Relaxed structures: Pt4In

In Pt4In, one In atom in 6 was replaced by Zn or Cd. All runs used one cell of 30 atoms, in which the atoms and the lattice relaxed.

Pt4In (C2/c), relaxed in r2SCAN (our DFT code):
{"group": "C2/c", "cell": {"a": 6.965, "b": 14.009, "c": 4.178, "beta": 126.86}, "sites": [["In", "4e", 0, 0.355, 0.75], ["Pt", "4d", 0.25, 0.25, 0.5], ["Pt", "4e", 0, 0.1494, 0.75], ["Pt", "8f", 0.2428, 0.0573, 0.4927]]}

Pt4In (started in C2/c), relaxed in PBEsol (our DFT code) (doubtful: it relaxed to a cell whose proportions differ from the given one's by over 8%):
{"group": "Imma", "cell": {"a": 4.174, "b": 5.542, "c": 13.863}, "sites": [["In", "4e", 0, 0.25, 0.605], ["Pt", "4a", 0, 0, 0], ["Pt", "4e", 0, 0.25, 0.3981], ["Pt", "8h", 0, 0.0075, 0.1933]]}

Pt4In (C2/c), relaxed in BEEF-vdW (VASP):
{"group": "C2/c", "cell": {"a": 7.082, "b": 14.117, "c": 4.276, "beta": 127.13}, "sites": [["In", "4e", 0, 0.1449, 0.75], ["Pt", "4d", 0.25, 0.25, 0.5], ["Pt", "4e", 0, 0.3518, 0.75], ["Pt", "8f", 0.243, 0.4433, 0.4929]]}

Pt4In (C2/c), relaxed in HSE06 (our DFT code):
{"group": "C2/c", "cell": {"a": 6.955, "b": 13.875, "c": 4.211, "beta": 127.25}, "sites": [["In", "4e", 0, 0.1451, 0.75], ["Pt", "4d", 0.25, 0.25, 0.5], ["Pt", "4e", 0, 0.3525, 0.75], ["Pt", "8f", 0.243, 0.4433, 0.4929]]}

Zn substituting for In in Pt4In (C2/c), 1 in 6, relaxed in r2SCAN (our DFT code):
30
Lattice="-4.1504 -5.5481 0 2.0752 2.7741 7.0082 -8.2997 5.5473 0" pbc="T T T"
Pt -4.134 -2.791 0.011
Pt -12.435 0.01 0.008
Pt -8.317 0.016 0.011
Pt -8.315 2.763 0.008
Pt -6.225 -1.387 1.422
Pt -2.07 -1.445 1.4
Pt -6.23 4.218 1.4
Zn -10.375 1.386 1.453
In -6.211 1.404 1.474
In -2.089 1.37 1.474
Pt -4.108 -2.781 2.679
Pt -4.136 -0.064 2.71
Pt -8.342 0.006 2.679
Pt -8.323 2.798 2.674
Pt -4.164 2.838 2.71
Pt -8.276 5.522 2.674
Pt -2.062 -2.735 4.309
Pt -6.245 -0.039 4.293
Pt -2.044 -0.04 4.31
Pt -6.256 2.813 4.31
Pt -2.055 2.812 4.293
Pt -6.238 5.508 4.309
In -8.311 1.378 5.548
In -4.15 1.387 5.532
In 0.011 1.395 5.548
Pt -4.145 -1.378 5.599
Pt -4.155 4.152 5.599
Pt -8.3 4.16 5.662
Pt -6.224 0.008 7.007
Pt -2.076 2.765 7.007

Zn substituting for In in Pt4In (C2/c), 1 in 6, relaxed in PBEsol (our DFT code) (doubtful: it relaxed to a cell whose proportions differ from the given one's by over 8%):
30
Lattice="-4.1474 -5.5178 0 2.0737 2.7589 6.9351 -8.2923 5.516 0" pbc="T T T"
Pt -4.128 -2.776 0.012
Pt -12.422 0.008 0.006
Pt -8.312 0.016 0.012
Pt -8.311 2.747 0.006
Pt -6.22 -1.38 1.427
Pt -2.068 -1.439 1.403
Zn -10.366 1.378 1.445
Pt -6.224 4.196 1.403
In -6.206 1.396 1.456
In -2.087 1.361 1.456
Pt -4.11 -2.765 2.659
Pt -4.132 -0.065 2.689
Pt -8.33 0.004 2.659
Pt -8.311 2.785 2.654
Pt -4.161 2.823 2.689
Pt -8.274 5.489 2.654
Pt -6.237 -0.041 4.242
Pt -2.055 2.798 4.242
Pt -2.06 -2.719 4.253
Pt -2.044 -0.041 4.259
Pt -6.249 2.799 4.259
Pt -6.233 5.477 4.253
Pt -4.141 -1.372 5.522
In -8.305 1.37 5.489
In -4.146 1.379 5.478
In 0.012 1.388 5.489
Pt -4.152 4.129 5.522
Pt -8.293 4.137 5.585
Pt -6.219 0.007 6.934
Pt -2.074 2.75 6.934

Zn substituting for In in Pt4In (C2/c), 1 in 6, relaxed in BEEF-vdW (VASP):
30
Lattice="-4.2495 -5.6211 0 2.1247 2.8106 7.0607 -8.497 5.6197 0" pbc="T T T"
Pt -4.233 -2.828 0.011
Pt -12.731 0.008 0.007
Pt -8.514 0.016 0.011
Pt -8.513 2.8 0.007
Pt -2.12 -1.466 1.428
Pt -6.373 -1.406 1.45
Pt -6.378 4.275 1.428
Zn -10.622 1.404 1.475
In -6.36 1.423 1.485
In -2.137 1.387 1.485
Pt -4.21 -2.818 2.708
Pt -4.234 -0.064 2.738
Pt -8.537 0.006 2.708
Pt -8.518 2.837 2.704
Pt -4.263 2.873 2.738
Pt -8.477 5.592 2.704
Pt -2.111 -2.774 4.332
Pt -6.392 -0.038 4.317
Pt -2.095 -0.041 4.334
Pt -2.105 2.848 4.317
Pt -6.403 2.85 4.334
Pt -6.386 5.584 4.332
Pt -4.244 -1.398 5.622
In -8.507 1.397 5.587
In -4.249 1.405 5.573
In 0.01 1.412 5.587
Pt -4.253 4.207 5.622
Pt -8.497 4.215 5.687
Pt -6.372 0.008 7.059
Pt -2.125 2.802 7.059

Zn substituting for In in Pt4In (C2/c), 1 in 6, relaxed in HSE06 (our DFT code):
30
Lattice="-4.1747 -5.5185 0 2.0874 2.7592 6.9489 -8.351 5.5196 0" pbc="T T T"
Pt -4.157 -2.776 0.011
Pt -12.508 0.01 0.006
Pt -8.369 0.017 0.011
Pt -8.369 2.751 0.006
Pt -6.263 -1.379 1.432
Pt -2.082 -1.434 1.412
Pt -6.268 4.194 1.412
Zn -10.438 1.381 1.454
In -6.254 1.397 1.457
In -2.097 1.363 1.457
Pt -4.14 -2.757 2.667
Pt -4.162 -0.057 2.692
Pt -8.386 -0.001 2.667
Pt -8.371 2.788 2.662
Pt -4.189 2.817 2.692
Pt -8.331 5.492 2.662
Pt -2.076 -2.721 4.263
Pt -6.281 -0.037 4.252
Pt -2.059 -0.037 4.266
Pt -6.291 2.797 4.266
Pt -2.07 2.797 4.252
Pt -6.275 5.481 4.263
Pt -4.169 -1.372 5.526
In -8.361 1.374 5.503
In -4.175 1.38 5.49
In 0.01 1.387 5.503
Pt -4.182 4.133 5.526
Pt -8.351 4.14 5.579
Pt -6.261 0.008 6.948
Pt -2.09 2.752 6.948

Cd substituting for In in Pt4In (C2/c), 1 in 6, relaxed in r2SCAN (our DFT code):
30
Lattice="-4.1825 -5.5687 0 2.0912 2.7843 6.9897 -8.3675 5.5706 0" pbc="T T T"
Pt -4.181 -2.785 0.004
Pt -8.369 0.003 0.004
Pt -4.184 0.002 0.005
Pt -4.183 2.784 0.005
Pt -6.275 -1.391 1.408
Pt -2.095 -1.384 1.409
Pt -6.272 4.17 1.409
Cd -10.459 1.394 1.467
In -6.278 1.396 1.468
In -2.089 1.39 1.468
Pt -4.195 -2.743 2.696
Pt -8.355 -0.04 2.696
Pt -4.186 -0.04 2.7
Pt -8.358 2.831 2.692
Pt -4.181 2.826 2.7
Pt -8.377 5.526 2.692
Pt -2.093 -2.747 4.274
Pt -6.274 -0.038 4.304
Pt -2.095 -0.042 4.3
Pt -6.272 2.828 4.3
Pt -2.093 2.824 4.304
Pt -6.274 5.533 4.274
In -8.375 1.399 5.529
In -4.184 1.393 5.529
In 0.008 1.387 5.529
Pt -4.183 -1.395 5.584
Pt -8.367 4.178 5.557
Pt -4.185 4.181 5.584
Pt -10.455 2.788 6.983
Pt -6.279 5.569 6.983

Cd substituting for In in Pt4In (C2/c), 1 in 6, relaxed in PBEsol (our DFT code) (doubtful: it relaxed to a cell whose proportions differ from the given one's by over 8%):
30
Lattice="-4.177 -5.5378 0 2.0885 2.7689 6.9185 -8.3554 5.5389 0" pbc="T T T"
Pt -4.175 -2.77 0.004
Pt -8.357 0.002 0.004
Pt -4.178 0.001 0.005
Pt -4.177 2.769 0.005
Pt -6.266 -1.384 1.414
Pt -2.092 -1.379 1.414
Cd -10.444 1.385 1.448
Pt -6.264 4.149 1.414
In -6.268 1.389 1.453
In -2.087 1.381 1.453
Pt -4.186 -2.73 2.675
Pt -8.346 -0.038 2.675
Pt -4.18 -0.043 2.681
Pt -8.349 2.814 2.671
Pt -4.176 2.813 2.681
Pt -8.361 5.495 2.671
Pt -2.09 -2.732 4.225
Pt -2.09 -0.044 4.248
Pt -6.266 2.813 4.248
Pt -6.265 5.501 4.225
Pt -6.266 -0.04 4.251
Pt -2.089 2.809 4.251
Pt -4.177 -1.387 5.508
In -8.362 1.389 5.473
In -4.178 1.385 5.472
In 0.007 1.381 5.473
Pt -8.355 4.154 5.488
Pt -4.178 4.157 5.508
Pt -10.441 2.772 6.913
Pt -6.27 5.537 6.913

Cd substituting for In in Pt4In (C2/c), 1 in 6, relaxed in BEEF-vdW (VASP):
30
Lattice="-4.2837 -5.6424 0 2.1418 2.8212 7.0443 -8.5681 5.6429 0" pbc="T T T"
Pt -4.284 -2.821 0.003
Pt -8.567 0 0.003
Pt -4.285 0.002 0.006
Pt -4.283 2.82 0.006
Pt -6.426 -1.41 1.441
Pt -2.146 -1.397 1.44
Pt -6.422 4.218 1.44
Cd -10.71 1.411 1.475
In -6.43 1.412 1.481
In -2.138 1.41 1.481
Pt -4.296 -2.778 2.727
Pt -8.555 -0.042 2.727
Pt -4.287 -0.037 2.73
Pt -8.559 2.866 2.722
Pt -4.281 2.859 2.73
Pt -8.577 5.599 2.722
Pt -2.144 -2.787 4.299
Pt -6.424 -0.037 4.33
Pt -2.146 -0.042 4.325
Pt -6.422 2.864 4.325
Pt -2.144 2.859 4.33
Pt -6.424 5.609 4.299
Pt -4.284 -1.415 5.608
In -8.574 1.417 5.572
In -4.284 1.411 5.572
In 0.006 1.405 5.572
Pt -8.568 4.232 5.575
Pt -4.284 4.236 5.608
Pt -2.14 -2.82 7.037
Pt -6.428 5.642 7.037

Cd substituting for In in Pt4In (C2/c), 1 in 6, relaxed in HSE06 (our DFT code):
30
Lattice="-4.2065 -5.536 0 2.1033 2.768 6.9348 -8.4154 5.5377 0" pbc="T T T"
Pt -4.208 -2.767 0.003
Pt -8.414 0.001 0.003
Pt -4.209 0.002 0.003
Pt -4.206 2.767 0.003
Pt -6.311 -1.383 1.428
Pt -2.106 -1.372 1.426
Cd -10.518 1.386 1.448
Pt -6.309 4.141 1.426
In -6.318 1.386 1.453
In -2.097 1.383 1.453
Pt -4.216 -2.725 2.682
Pt -8.406 -0.042 2.682
Pt -4.209 -0.036 2.683
Pt -8.408 2.814 2.679
Pt -4.206 2.806 2.683
Pt -8.422 5.493 2.679
Pt -2.105 -2.736 4.239
Pt -6.31 5.505 4.239
Pt -6.308 -0.037 4.261
Pt -2.107 -0.044 4.258
Pt -6.308 2.814 4.258
Pt -2.107 2.807 4.261
Pt -4.207 -1.387 5.511
In -8.419 1.391 5.491
In -4.208 1.385 5.489
In 0.003 1.379 5.491
Pt -8.415 4.154 5.485
Pt -4.208 4.157 5.511
Pt -2.102 -2.767 6.929
Pt -6.313 5.536 6.929
